Relaxed structures from a DFT study of interstitial N in BeO (P63mc)

They can include metastable forms and reference structures, such as a clean host or a free molecule. Learned potentials proposed many of the starting structures, and made any amorphous part.

A periodic cell (Be52NO52, charge -3), relaxed in r2SCAN:
105
Lattice="6.7271 6.991 0 -2.6908 9.3213 0 4.0363 2.3303 8.741" pbc="T T T"
Be 1.36 8.51 0.006
Be 4.071 8.539 0
Be 2.69 10.878 0.005
Be 5.409 10.903 0.009
Be 0.009 1.317 0.288
Be 5.584 6.339 0.287
Be -1.541 8.651 0.287
N 6.734 6.986 1.329
O 4.105 8.554 1.64
O -0.023 10.817 1.639
O 3.991 13.264 1.639
O 3.919 3.72 1.658
O 1.377 3.954 1.656
O 4.978 5.832 1.664
O 0.045 6.154 1.658
O 2.612 6.205 1.655
O -0.79 8.409 1.66
O 1.557 8.529 1.661
O 6.586 9.079 1.663
O 2.691 10.879 1.65
O 5.296 11.062 1.664
Be 5.63 7.923 2.121
Be -1.323 9.802 2.122
Be 3.762 14.892 2.122
Be 2.603 3.001 2.178
Be 3.796 5.252 2.227
Be 1.345 5.437 2.183
Be 0.284 7.656 2.229
Be 2.831 7.743 2.173
Be 1.353 10.066 2.161
Be 4.063 10.121 2.159
Be 6.687 10.392 2.226
Be 2.656 12.441 2.16
Be 5.334 12.563 2.174
O 8.075 7.736 3.818
O 2.74 7.755 3.847
O 5.407 7.784 3.814
O 1.355 10.081 3.831
O 4.046 10.114 3.829
O 2.675 12.429 3.83
O 5.369 12.477 3.85
O 4.008 14.77 3.812
O 2.655 3.071 3.853
O 1.343 5.438 3.862
O 3.964 5.386 3.89
O 0.079 7.73 3.89
O 6.719 10.184 3.886
Be 5.358 6.221 4.322
Be 4.072 8.549 4.35
Be 6.744 8.561 4.32
Be 5.386 15.511 4.32
Be 1.344 3.892 4.401
Be 4.008 3.855 4.397
Be 2.683 6.211 4.401
Be 1.385 8.534 4.387
Be -0.015 10.841 4.362
Be 2.691 10.875 4.366
Be 5.372 10.913 4.387
Be 4.015 13.233 4.352
Be 6.734 13.202 4.403
O 4.03 3.873 6.024
O 2.672 6.226 6.03
O 5.38 6.221 5.986
O 1.357 8.539 6.019
O 4.044 8.543 5.997
O 9.413 8.53 6.006
O 6.729 8.56 5.985
O 2.695 10.873 6.003
O 5.38 10.895 6.02
O 8.077 10.888 6.03
O 4.035 13.211 6.002
O 6.725 13.196 6.046
O 5.383 15.512 5.989
Be 5.39 7.771 6.545
Be 4.025 14.76 6.545
Be 2.693 3.093 6.586
Be 4.034 5.442 6.586
Be 2.701 7.78 6.572
Be 8.065 7.755 6.57
Be 1.347 10.102 6.576
Be 4.042 10.099 6.587
Be 6.733 10.098 6.559
Be 2.686 12.425 6.578
Be 5.37 12.43 6.574
Be 8.079 12.43 6.587
Be 6.724 14.764 6.559
O 7.978 7.7 8.146
O 6.707 5.412 8.186
O 4.03 5.548 8.156
O 2.682 7.798 8.201
O 5.383 7.768 8.181
O 4.137 10.051 8.158
O 6.759 10.094 8.193
O 9.379 10.114 8.161
O 2.732 12.448 8.155
O 5.396 12.421 8.212
O 8.075 12.447 8.219
O 6.711 14.752 8.203
O 8.075 17.045 8.153
Be 5.353 6.211 8.723
Be 6.746 8.519 8.721
Be 4.05 8.572 8.727
Be 4.014 13.18 8.737
Be 5.343 15.542 8.738
Be 8.058 15.57 8.736

A periodic cell (Be52NO52, charge -1), relaxed in r2SCAN:
105
Lattice="6.7271 6.991 0 -2.6908 9.3213 0 4.0363 2.3303 8.741" pbc="T T T"
Be 5.372 6.208 0.011
Be -1.341 8.543 0.013
Be 1.358 8.547 0.006
Be 4.061 8.547 0.016
Be -0.03 10.867 0.022
Be 2.692 10.871 0.01
Be 1.334 13.198 0.008
Be 4.028 13.217 0.016
O 6.732 9.115 1.168
O 1.404 3.988 1.647
O -1.28 8.434 1.649
O 5.327 10.988 1.645
O 4.017 3.839 1.66
O 5.312 6.108 1.651
O 0.017 6.208 1.655
O 2.7 6.238 1.661
O 1.357 8.543 1.661
O 4.043 8.54 1.667
O -0.003 10.841 1.671
O 2.694 10.863 1.659
O 4.016 13.215 1.662
Be 6.728 10.316 2.117
Be 2.664 3.084 2.189
Be 4.002 5.381 2.188
Be 1.372 5.477 2.193
Be 0.034 7.726 2.198
Be 2.698 7.782 2.194
N 6.73 8.139 2.184
Be 1.358 10.094 2.197
Be 4.061 10.1 2.192
Be 2.686 12.419 2.188
Be 5.361 12.48 2.195
Be 4.028 14.768 2.183
Be 5.264 7.61 2.286
Be -1.23 9.927 2.295
O 2.678 3.079 3.846
O 1.348 5.445 3.844
O 4.015 5.398 3.847
O 2.672 7.774 3.845
Be 6.727 8.518 3.816
O 1.371 10.09 3.848
O 4.05 10.094 3.846
O 6.725 10.172 3.79
O 2.692 12.418 3.842
O 5.375 12.445 3.848
O 4.037 14.757 3.842
O 0.014 7.737 3.857
O 5.256 7.685 3.937
O 5.504 16.994 3.948
Be 1.337 3.878 4.368
Be 4.021 3.859 4.367
Be 2.682 6.22 4.359
Be 5.374 6.188 4.404
Be 1.339 8.539 4.384
Be 4.017 8.536 4.412
Be 0.02 10.85 4.417
Be 2.705 10.862 4.373
Be 5.392 10.875 4.378
Be 4.034 13.209 4.374
Be 6.732 13.194 4.386
Be 5.395 15.5 4.431
O 4.033 3.883 6.016
O 2.669 6.236 5.988
O 5.404 6.205 6.016
O 1.335 8.548 6.035
O 9.436 8.545 6.048
O 4.018 8.556 6.046
O 2.695 10.868 6.02
O 5.382 10.879 6.027
O 8.077 10.883 6.013
O 4.038 13.197 6.021
O 6.727 13.199 6.037
O 6.736 8.555 6.099
O 5.381 15.501 6.065
Be 2.673 3.096 6.545
Be 4.034 5.491 6.478
Be 5.417 7.793 6.529
Be 8.043 7.776 6.541
Be 6.735 10.069 6.547
Be 2.701 12.415 6.538
Be 2.685 7.78 6.565
Be 1.345 10.099 6.574
Be 4.045 10.099 6.566
Be 5.383 12.422 6.568
Be 8.075 12.426 6.557
Be 4.031 14.748 6.574
Be 6.725 14.753 6.58
O 4.026 5.572 8.043
O 6.712 5.428 8.22
O 2.677 7.804 8.207
O 5.388 7.795 8.208
O 8.071 7.754 8.218
O 4.048 10.109 8.208
O 6.74 10.118 8.225
O 9.41 10.089 8.178
O 2.693 12.416 8.171
O 5.377 12.433 8.219
O 8.082 12.435 8.212
O 6.727 14.754 8.225
O 8.073 17.094 8.219
Be 4.032 3.975 8.499
Be 5.376 6.247 8.717
Be 4.044 8.555 8.737
Be 6.735 8.556 8.732
Be 9.418 13.241 8.72

A periodic cell (Be52NO52, charge +1, atomic moments summing to 1.6 μB), relaxed in r2SCAN:
105
Lattice="6.7271 6.991 0 -2.6908 9.3213 0 4.0363 2.3303 8.741" pbc="T T T"
N 5.396 6.685 1.276
O 3.994 3.805 1.647
O 1.371 3.911 1.645
O 0.021 6.221 1.645
O 1.362 8.544 1.645
O 4.014 8.636 1.629
O 6.776 8.626 1.629
O -0.009 10.84 1.646
O 2.683 10.885 1.643
O 5.406 10.872 1.637
O 4.097 13.122 1.647
O 2.731 6.213 1.657
O -1.355 8.518 1.662
O 5.397 5.657 1.99
Be 2.664 3.048 2.182
Be 1.347 5.458 2.18
Be 0.042 7.77 2.182
Be 2.71 7.786 2.185
Be 5.392 8.104 2.223
Be -1.346 10.088 2.187
Be 1.352 10.094 2.181
Be 4.025 10.165 2.182
Be 6.766 10.157 2.179
Be 2.696 12.403 2.185
Be 5.436 12.385 2.185
Be 3.821 5.243 2.314
Be 4.275 14.554 2.323
O 2.693 3.099 3.835
O 1.353 5.452 3.824
O 0.02 7.771 3.829
O 2.71 7.774 3.829
O 5.393 7.777 3.798
O 8.08 7.764 3.835
O 1.356 10.101 3.833
O 4.05 10.111 3.828
O 6.737 10.104 3.822
O 2.707 12.436 3.829
O 5.403 12.423 3.835
O 4.001 5.418 3.892
O 4.096 14.729 3.903
Be 1.346 3.899 4.353
Be 4.049 3.861 4.387
Be 2.677 6.233 4.397
Be 5.395 6.211 4.371
Be 1.362 8.547 4.362
Be 4.039 8.559 4.374
Be 6.747 8.556 4.366
Be 0.009 10.872 4.363
Be 2.702 10.879 4.363
Be 5.397 10.878 4.375
Be 4.058 13.173 4.412
Be 6.737 13.212 4.373
Be 5.422 15.541 4.398
O 4.069 3.9 6.003
O 2.696 6.232 6.025
O 5.402 6.234 6.006
O 1.361 8.549 6.008
O 4.052 8.556 6.012
O 6.734 8.56 6.003
O 9.43 8.56 6.028
O 2.71 10.883 6.007
O 5.393 10.884 6.019
O 8.065 10.907 5.984
O 4.049 13.2 6.039
O 6.733 13.222 6.017
O 5.401 15.544 6.028
Be 2.697 3.177 6.463
Be 4.053 5.461 6.538
Be 8.061 7.768 6.516
Be 1.383 10.092 6.51
Be 6.738 10.114 6.543
Be 8.075 12.454 6.547
Be 2.708 7.781 6.552
Be 5.394 7.784 6.551
Be 4.053 10.108 6.553
Be 2.704 12.429 6.557
Be 5.398 12.434 6.562
Be 4.048 14.761 6.552
Be 6.744 14.768 6.556
O 9.427 10.22 8.072
O 6.735 5.442 8.199
O 4.061 5.476 8.184
O 2.711 7.788 8.195
O 5.407 7.79 8.201
O 8.082 7.778 8.173
O 4.046 10.111 8.205
O 6.748 10.113 8.199
O 2.691 12.43 8.206
O 5.392 12.436 8.207
O 8.076 12.469 8.192
O 6.739 14.778 8.209
O 8.087 17.096 8.17
Be 9.432 8.636 8.339
Be 4.06 3.935 8.694
Be 5.402 6.238 8.728
Be 4.054 8.558 8.729
Be 6.75 8.563 8.73
Be 2.697 10.879 8.733
Be 5.394 10.885 8.733
Be 8.072 10.93 8.697
Be 4.042 13.205 8.733
Be 6.729 13.223 8.732
Be 9.435 13.227 8.719
Be 5.386 15.533 8.726
Be 8.092 15.534 8.727

A periodic cell (Be52NO52, charge +3), relaxed in r2SCAN:
105
Lattice="6.7271 6.991 0 -2.6908 9.3213 0 4.0363 2.3303 8.741" pbc="T T T"
O 6.72 8.737 1.408
O -1.323 8.522 1.648
O 1.351 3.892 1.663
O 4.025 3.854 1.661
O 0.006 6.19 1.654
O 2.703 6.225 1.665
O 5.347 6.196 1.65
O 4.001 8.531 1.669
O 1.315 8.552 1.661
O 0.035 10.853 1.674
O 2.729 10.878 1.659
O 5.391 10.888 1.656
O 4.025 13.214 1.658
N 6.73 7.831 2.099
Be 2.696 3.089 2.212
Be 3.954 5.331 2.21
Be 1.377 5.471 2.192
Be 0.064 7.669 2.202
Be 2.605 7.784 2.185
Be 1.447 10.115 2.181
Be 4.048 10.104 2.205
Be 2.693 12.421 2.196
Be 5.348 12.469 2.19
Be 4.028 14.706 2.211
Be 6.73 10.52 2.334
Be 4.829 7.48 2.405
Be -0.791 9.798 2.41
O 1.344 5.436 3.831
O 4.039 5.436 3.848
O -0.002 7.769 3.829
O 2.691 7.775 3.829
O 1.347 10.097 3.83
O 4.039 10.1 3.845
O 6.73 10.099 3.832
O 5.386 12.425 3.832
O 4.042 14.761 3.835
O 2.702 3.111 3.866
O 5.347 7.758 3.861
O 8.111 7.755 3.866
O 2.688 12.432 3.857
Be 1.366 3.901 4.403
Be 4.048 3.88 4.391
Be 2.673 6.225 4.381
Be 5.402 6.164 4.419
Be 1.342 8.547 4.397
Be 3.98 8.595 4.434
Be 6.729 8.572 4.428
Be 0.061 10.911 4.425
Be 2.698 10.878 4.379
Be 5.354 10.889 4.412
Be 4.045 13.193 4.38
Be 6.727 13.196 4.394
Be 5.378 15.473 4.436
O 2.681 6.231 6.006
O 5.396 6.224 6.017
O 1.342 8.55 6.026
O 4.034 8.545 6.036
O 9.415 8.537 6.029
O 6.73 8.55 6.021
O 2.695 10.861 6.019
O 5.382 10.875 6.032
O 8.059 10.88 6.02
O 4.053 13.208 6.016
O 6.732 13.206 6.026
O 5.38 15.528 6.038
O 4.036 3.887 6.117
Be 4.031 5.534 6.503
Be 9.342 10.065 6.516
Be 2.77 12.387 6.502
Be 2.677 7.778 6.568
Be 5.386 7.778 6.571
Be 8.065 7.752 6.571
Be 1.35 10.088 6.563
Be 4.045 10.094 6.568
Be 6.716 10.106 6.575
Be 5.399 12.431 6.566
Be 8.069 12.439 6.562
Be 4.043 14.751 6.576
Be 6.734 14.753 6.571
Be 4.04 3.903 8.023
O 4.038 5.476 8.146
O 6.722 5.426 8.22
O 2.687 7.773 8.213
O 5.386 7.769 8.213
O 8.071 7.762 8.215
O 4.036 10.097 8.211
O 6.727 10.101 8.219
O 9.408 10.096 8.181
O 2.704 12.422 8.178
O 5.389 12.431 8.216
O 8.082 12.424 8.213
O 6.728 14.758 8.214
O 8.072 17.098 8.217
Be 5.391 6.221 8.718
Be 4.036 8.54 8.724
Be 6.728 8.547 8.727
Be 9.409 8.534 8.691
Be 2.698 10.864 8.69
Be 5.377 10.88 8.723
Be 8.063 10.883 8.728
Be 4.051 13.203 8.729
Be 6.739 13.21 8.736
Be 9.412 13.217 8.716
Be 5.383 15.521 8.735
Be 8.066 15.532 8.733

A periodic cell (Be52NO52, charge -2, atomic moments summing to 0.9 μB), relaxed in r2SCAN:
105
Lattice="6.7271 6.991 0 -2.6908 9.3213 0 4.0363 2.3303 8.741" pbc="T T T"
Be 2.701 6.199 0.002
Be 1.354 8.525 0.026
Be 4.065 8.532 0.016
Be -0.001 10.883 0.012
Be 2.691 10.869 0.008
Be 5.403 10.875 0.008
Be 1.325 13.217 0
Be 5.515 6.226 0.14
Be -1.37 8.595 0.111
Be 0.034 1.325 0.198
N 4.188 16.032 1.334
O -0.652 8.709 1.543
O 4.115 8.56 1.65
O 0.027 10.962 1.639
O 3.973 13.245 1.638
O 3.977 3.849 1.663
O 1.345 3.957 1.663
O 4.97 6.121 1.737
O -0.011 6.216 1.655
O 2.587 6.21 1.662
O 1.572 8.534 1.668
O 6.711 8.867 1.715
O 2.698 10.889 1.652
O 5.343 10.982 1.663
Be -1.399 10.046 2.128
Be 2.646 3.103 2.185
Be 3.82 5.353 2.248
Be 1.302 5.457 2.191
Be 0.208 7.731 2.215
Be 5.533 7.726 2.158
Be 2.819 7.751 2.187
Be 1.335 10.088 2.155
Be 4.058 10.105 2.17
Be 6.704 10.264 2.219
Be 2.652 12.43 2.174
Be 5.33 12.512 2.177
Be 3.728 14.794 2.172
O 5.4 7.761 3.846
O 8.062 7.761 3.824
O 1.341 10.091 3.824
O 4.039 10.102 3.832
O 2.668 12.427 3.834
O 5.357 12.455 3.842
O 3.996 14.753 3.827
O 2.663 3.103 3.851
O 1.323 5.445 3.861
O 3.966 5.4 3.898
O 0.032 7.744 3.853
O 2.726 7.752 3.851
O 6.715 10.158 3.883
Be 6.731 8.558 4.348
Be 5.371 15.532 4.319
Be 1.337 3.892 4.401
Be 4.007 3.864 4.403
Be 2.67 6.212 4.409
Be 5.349 6.21 4.368
Be 1.365 8.537 4.362
Be 4.061 8.54 4.36
Be -0.021 10.859 4.352
Be 2.685 10.869 4.358
Be 5.368 10.896 4.385
Be 4.012 13.218 4.366
Be 6.711 13.205 4.391
O 4.028 3.87 6.032
O 2.674 6.212 6.041
O 5.372 6.211 6.017
O 1.347 8.52 5.991
O 4.036 8.536 6.007
O 6.726 8.549 6.015
O 9.411 8.538 6
O 2.692 10.872 5.993
O 5.379 10.883 6.024
O 8.078 10.878 6.041
O 4.036 13.208 6.008
O 6.717 13.194 6.034
O 5.378 15.525 5.996
Be 1.342 10.08 6.529
Be 6.719 14.757 6.549
Be 2.698 3.089 6.59
Be 4.03 5.425 6.6
Be 2.69 7.766 6.562
Be 5.382 7.766 6.555
Be 8.077 7.763 6.567
Be 4.033 10.093 6.561
Be 6.729 10.094 6.567
Be 2.689 12.428 6.564
Be 5.369 12.424 6.575
Be 8.07 12.424 6.585
Be 4.028 14.761 6.552
O 8.069 16.999 8.094
O 6.72 5.446 8.19
O 4.032 5.484 8.197
O 8.053 7.743 8.189
O 2.687 7.769 8.202
O 5.38 7.769 8.192
O 4.082 10.063 8.155
O 6.749 10.086 8.202
O 9.412 10.086 8.207
O 5.39 12.421 8.216
O 8.074 12.428 8.219
O 2.739 12.459 8.152
O 6.708 14.742 8.198
Be 5.356 6.211 8.739
Be 4.035 8.561 8.727
Be 8.061 15.541 8.713

A periodic cell (Be52NO52, atomic moments summing to 0.8 μB), relaxed in r2SCAN:
105
Lattice="6.7271 6.991 0 -2.6908 9.3213 0 4.0363 2.3303 8.741" pbc="T T T"
Be 2.699 6.229 0
Be 5.372 6.209 0.004
Be -1.339 8.543 0.006
Be 1.354 8.551 0.001
Be 4.059 8.55 0.011
Be -0.024 10.868 0.015
Be 2.691 10.873 0.005
Be 1.336 13.197 0.005
Be 4.025 13.218 0.007
O 6.735 9.085 1.204
O 1.391 3.981 1.644
O 0.015 6.211 1.647
O 5.341 10.979 1.643
O 4.014 3.841 1.656
O 5.318 6.111 1.656
O 2.7 6.236 1.657
O -1.289 8.438 1.656
O 1.356 8.542 1.655
O 4.052 8.537 1.67
O -0.01 10.84 1.674
O 2.694 10.865 1.655
O 4.017 13.209 1.655
N 6.728 8.027 2.019
Be 2.668 3.086 2.186
Be 4 5.377 2.186
Be 1.368 5.48 2.185
Be 0.037 7.725 2.194
Be 2.692 7.782 2.189
Be 1.365 10.093 2.191
Be 4.054 10.105 2.187
Be 6.727 10.345 2.151
Be 2.684 12.418 2.184
Be 5.362 12.48 2.188
Be 4.028 14.738 2.187
Be 5.226 7.6 2.308
Be -1.193 9.92 2.317
O 2.684 3.088 3.842
O 1.343 5.433 3.834
O 4.02 5.413 3.843
O 2.681 7.772 3.838
O 1.358 10.094 3.843
O 4.044 10.094 3.839
O 6.728 10.086 3.781
O 2.69 12.421 3.838
O 5.383 12.431 3.842
O 4.039 14.757 3.841
O 0.011 7.748 3.852
O 5.314 7.725 3.93
O 8.14 7.713 3.941
Be 1.345 3.875 4.361
Be 4.028 3.868 4.367
Be 2.677 6.218 4.36
Be 5.376 6.185 4.395
Be 1.343 8.542 4.38
Be 4.013 8.545 4.404
Be 6.729 8.513 4.356
Be 0.024 10.863 4.41
Be 2.699 10.868 4.37
Be 5.383 10.869 4.367
Be 4.036 13.201 4.371
Be 6.731 13.195 4.381
Be 5.395 15.498 4.422
O 4.034 3.89 6.02
O 2.668 6.236 5.988
O 5.401 6.213 6.011
O 9.431 8.546 6.043
O 1.338 8.552 6.027
O 4.022 8.553 6.038
O 6.733 8.555 6.02
O 2.695 10.87 6.017
O 5.386 10.876 6.016
O 8.07 10.878 6.008
O 4.039 13.2 6.017
O 6.725 13.203 6.029
O 5.382 15.511 6.056
Be 2.677 3.101 6.539
Be 4.029 5.494 6.479
Be 5.386 7.778 6.543
Be 2.704 12.416 6.534
Be 2.68 7.781 6.561
Be 8.072 7.761 6.554
Be 1.35 10.1 6.571
Be 4.041 10.102 6.562
Be 6.731 10.103 6.555
Be 5.383 12.428 6.562
Be 8.071 12.432 6.552
Be 4.033 14.747 6.57
Be 6.731 14.754 6.574
O 4.031 5.569 8.058
O 6.713 5.431 8.217
O 2.678 7.806 8.203
O 5.397 7.802 8.191
O 8.064 7.763 8.203
O 4.048 10.11 8.203
O 6.741 10.111 8.208
O 9.416 10.099 8.18
O 2.686 12.426 8.175
O 5.377 12.434 8.214
O 8.082 12.433 8.208
O 6.724 14.756 8.218
O 8.072 17.101 8.219
Be 4.034 3.991 8.463
Be 5.385 6.256 8.712
Be 4.042 8.559 8.732
Be 9.412 13.249 8.714

A periodic cell (Be52NO52, charge +2, atomic moments summing to 0.8 μB), relaxed in r2SCAN:
105
Lattice="6.7271 6.991 0 -2.6908 9.3213 0 4.0363 2.3303 8.741" pbc="T T T"
Be 2.696 6.215 0.002
Be 1.349 8.541 0
Be 0.002 10.865 0.001
Be 2.696 10.87 0.006
Be 1.343 13.187 0.005
Be 4.028 13.199 0.002
O 6.721 8.97 1.302
O 4.02 3.841 1.666
O 1.362 3.926 1.665
O 5.344 6.145 1.657
O 0.008 6.197 1.659
O 2.707 6.221 1.667
O -1.317 8.479 1.653
O 1.34 8.539 1.662
O 4.043 8.526 1.673
O -0.004 10.841 1.679
O 2.706 10.861 1.663
O 5.375 10.921 1.659
O 4.018 13.2 1.661
N 6.73 8.016 1.986
Be 2.691 3.085 2.212
Be 3.99 5.356 2.202
Be 1.38 5.487 2.194
Be 0.047 7.704 2.203
Be 2.656 7.774 2.194
Be 1.397 10.089 2.197
Be 4.041 10.1 2.207
Be 2.686 12.409 2.2
Be 5.35 12.482 2.196
Be 4.029 14.71 2.203
Be 5.063 7.54 2.341
Be 6.729 10.523 2.321
Be -1.03 9.867 2.354
O 1.345 5.43 3.837
O 0.003 7.757 3.846
O 2.692 7.766 3.838
O 1.35 10.089 3.844
O 4.044 10.09 3.847
O 6.729 10.098 3.83
O 5.386 12.422 3.841
O 4.04 14.752 3.841
O 2.694 3.096 3.867
O 4.035 5.418 3.859
O 5.354 7.747 3.886
O 8.106 7.739 3.899
O 2.687 12.422 3.861
Be 1.363 3.892 4.401
Be 4.04 3.869 4.386
Be 2.678 6.219 4.375
Be 5.395 6.172 4.407
Be 1.345 8.537 4.392
Be 6.732 8.542 4.423
Be 4.001 8.561 4.419
Be 0.038 10.874 4.416
Be 2.695 10.862 4.377
Be 5.358 10.881 4.41
Be 4.042 13.193 4.379
Be 6.73 13.197 4.394
Be 5.385 15.482 4.429
O 2.675 6.229 6.005
O 5.401 6.218 6.018
O 1.339 8.542 6.031
O 4.034 8.542 6.039
O 6.732 8.549 6.033
O 9.419 8.527 6.035
O 2.696 10.854 6.019
O 5.382 10.87 6.035
O 8.063 10.875 6.023
O 4.051 13.199 6.019
O 6.729 13.198 6.033
O 5.381 15.516 6.046
O 4.036 3.881 6.114
Be 4.031 5.531 6.482
Be 9.347 10.052 6.52
Be 2.765 12.377 6.509
Be 8.068 7.744 6.572
Be 2.679 7.779 6.565
Be 5.386 7.776 6.566
Be 1.349 10.082 6.567
Be 4.043 10.087 6.572
Be 6.719 10.101 6.577
Be 5.396 12.425 6.573
Be 8.068 12.433 6.563
Be 4.043 14.745 6.575
Be 6.732 14.747 6.578
Be 4.038 3.906 8.043
O 4.036 5.5 8.11
O 6.715 5.423 8.224
O 2.687 7.779 8.211
O 5.39 7.775 8.21
O 8.067 7.754 8.215
O 4.041 10.096 8.214
O 6.736 10.098 8.221
O 9.41 10.086 8.178
O 2.699 12.415 8.175
O 5.383 12.425 8.224
O 8.086 12.423 8.218
O 6.726 14.75 8.223
O 8.071 17.088 8.218
Be 5.393 6.234 8.717
Be 4.039 8.544 8.736
Be 9.409 8.518 8.721
Be 2.696 10.852 8.718
Be 8.075 10.875 8.74
Be 9.409 13.231 8.715

A periodic cell (Be52NO52, charge +3), relaxed in HSE06:
105
Lattice="6.7271 6.991 0 -2.6908 9.3213 0 4.0363 2.3303 8.741" pbc="T T T"
O 6.725 8.703 1.413
O 4.024 3.849 1.662
O 1.355 3.891 1.666
O 0.007 6.186 1.653
O 2.705 6.228 1.67
O 5.341 6.2 1.657
O -1.318 8.526 1.651
O 4 8.533 1.668
O 1.31 8.556 1.659
O 0.036 10.851 1.674
O 2.735 10.881 1.657
O 5.39 10.889 1.659
O 4.023 13.22 1.659
N 6.73 7.837 2.075
Be 2.699 3.086 2.217
Be 3.961 5.329 2.204
Be 1.381 5.472 2.189
Be 0.055 7.667 2.198
Be 2.6 7.79 2.182
Be 1.452 10.119 2.179
Be 4.047 10.105 2.21
Be 2.694 12.423 2.198
Be 5.345 12.472 2.187
Be 4.027 14.716 2.213
Be 4.782 7.456 2.427
Be -0.743 9.771 2.432
Be 6.731 10.579 2.357
O 1.346 5.435 3.83
O 4.038 5.435 3.846
O -0.001 7.768 3.828
O 2.692 7.773 3.826
O 1.345 10.096 3.827
O 4.039 10.101 3.848
O 6.73 10.101 3.834
O 5.385 12.424 3.83
O 4.04 14.762 3.838
O 2.701 3.112 3.87
O 5.344 7.759 3.857
O 8.113 7.755 3.862
O 2.687 12.433 3.859
Be 1.365 3.901 4.407
Be 4.047 3.881 4.392
Be 2.675 6.224 4.382
Be 5.4 6.17 4.418
Be 1.343 8.546 4.395
Be 3.986 8.59 4.434
Be 6.729 8.566 4.425
Be 0.052 10.906 4.425
Be 2.696 10.876 4.377
Be 5.354 10.889 4.416
Be 4.045 13.196 4.378
Be 6.727 13.195 4.391
Be 5.378 15.479 4.433
O 2.678 6.232 6.007
O 5.399 6.223 6.019
O 1.342 8.549 6.024
O 4.032 8.545 6.039
O 6.73 8.549 6.021
O 9.417 8.535 6.03
O 2.694 10.86 6.015
O 5.377 10.877 6.034
O 8.059 10.882 6.022
O 4.055 13.207 6.013
O 6.732 13.208 6.024
O 5.381 15.527 6.038
O 4.037 3.888 6.125
Be 4.031 5.54 6.503
Be 9.339 10.061 6.517
Be 2.775 12.383 6.502
Be 2.677 7.779 6.569
Be 5.385 7.777 6.569
Be 8.067 7.75 6.569
Be 1.35 10.087 6.566
Be 4.041 10.093 6.57
Be 6.714 10.107 6.57
Be 5.4 12.433 6.567
Be 8.066 12.44 6.563
Be 4.046 14.75 6.575
Be 6.734 14.755 6.572
Be 4.041 3.9 7.973
O 4.038 5.471 8.146
O 6.721 5.428 8.222
O 2.685 7.771 8.214
O 5.39 7.769 8.213
O 8.069 7.761 8.213
O 4.037 10.095 8.214
O 6.726 10.099 8.215
O 9.41 10.096 8.178
O 2.703 12.423 8.173
O 5.388 12.431 8.216
O 8.083 12.425 8.214
O 6.729 14.759 8.215
O 8.071 17.099 8.22
Be 5.39 6.22 8.718
Be 4.036 8.536 8.723
Be 6.73 8.547 8.73
Be 9.405 8.535 8.697
Be 2.699 10.865 8.694
Be 5.378 10.88 8.721
Be 8.061 10.881 8.723
Be 4.052 13.203 8.726
Be 6.74 13.211 8.734
Be 9.414 13.216 8.716
Be 5.383 15.522 8.736
Be 8.065 15.535 8.735

A periodic cell (Be52NO52, charge +2, net moment 1 μB), relaxed in HSE06:
105
Lattice="6.7271 6.991 0 -2.6908 9.3213 0 4.0363 2.3303 8.741" pbc="T T T"
Be 2.698 6.215 0.001
Be 1.348 8.541 0.001
Be 0.002 10.863 0
Be 2.695 10.87 0.009
Be 1.343 13.185 0.007
Be 4.026 13.2 0.004
O 6.722 8.97 1.295
O 4.017 3.84 1.669
O 1.362 3.928 1.666
O 5.339 6.144 1.661
O 0.01 6.193 1.659
O 2.709 6.223 1.666
O -1.314 8.475 1.657
O 1.342 8.537 1.663
O 4.046 8.525 1.672
O -0.006 10.84 1.681
O 2.708 10.861 1.667
O 5.376 10.926 1.661
O 4.016 13.203 1.663
N 6.73 8.048 1.954
Be 2.69 3.086 2.217
Be 3.995 5.356 2.201
Be 1.385 5.489 2.193
Be 0.041 7.702 2.199
Be 2.658 7.774 2.195
Be 1.396 10.089 2.196
Be 4.044 10.1 2.21
Be 2.684 12.41 2.201
Be 5.347 12.485 2.194
Be 4.028 14.715 2.206
Be 6.729 10.573 2.343
Be 5.049 7.53 2.352
Be -1.017 9.853 2.362
O 1.344 5.43 3.837
O 0.004 7.755 3.845
O 2.691 7.767 3.839
O 1.351 10.087 3.841
O 4.044 10.091 3.849
O 6.729 10.102 3.835
O 5.386 12.421 3.84
O 4.042 14.751 3.843
O 2.694 3.095 3.871
O 4.034 5.415 3.861
O 5.352 7.744 3.888
O 8.106 7.736 3.898
O 2.687 12.421 3.863
Be 1.364 3.892 4.402
Be 4.041 3.868 4.387
Be 2.679 6.219 4.373
Be 5.395 6.173 4.407
Be 1.343 8.536 4.391
Be 6.73 8.537 4.42
Be 4.005 8.557 4.419
Be 0.034 10.868 4.415
Be 2.694 10.86 4.377
Be 5.356 10.881 4.414
Be 4.043 13.194 4.379
Be 6.729 13.198 4.394
Be 5.387 15.484 4.43
O 2.673 6.23 6.003
O 5.403 6.219 6.018
O 1.34 8.541 6.032
O 4.035 8.54 6.04
O 6.732 8.548 6.03
O 9.418 8.525 6.035
O 2.696 10.851 6.019
O 5.381 10.87 6.038
O 8.061 10.876 6.023
O 4.052 13.199 6.019
O 6.73 13.198 6.035
O 5.38 15.515 6.049
O 4.036 3.879 6.122
Be 4.032 5.537 6.483
Be 9.343 10.048 6.519
Be 2.77 12.373 6.507
Be 8.069 7.744 6.573
Be 2.68 7.779 6.565
Be 5.387 7.775 6.567
Be 1.348 10.081 6.568
Be 4.043 10.085 6.572
Be 6.719 10.1 6.576
Be 5.396 12.425 6.573
Be 8.068 12.433 6.564
Be 4.044 14.745 6.576
Be 6.731 14.748 6.577
Be 4.039 3.903 7.987
O 4.036 5.497 8.105
O 6.716 5.421 8.226
O 2.685 7.777 8.212
O 5.39 7.774 8.212
O 8.068 7.752 8.216
O 4.041 10.094 8.215
O 6.735 10.098 8.221
O 9.413 10.085 8.174
O 2.7 12.415 8.169
O 5.383 12.425 8.224
O 8.084 12.423 8.22
O 6.726 14.749 8.223
O 8.072 17.087 8.22
Be 5.392 6.232 8.715
Be 4.038 8.542 8.736
Be 9.409 8.517 8.724
Be 2.697 10.852 8.723
Be 8.076 10.875 8.736
Be 9.409 13.229 8.713
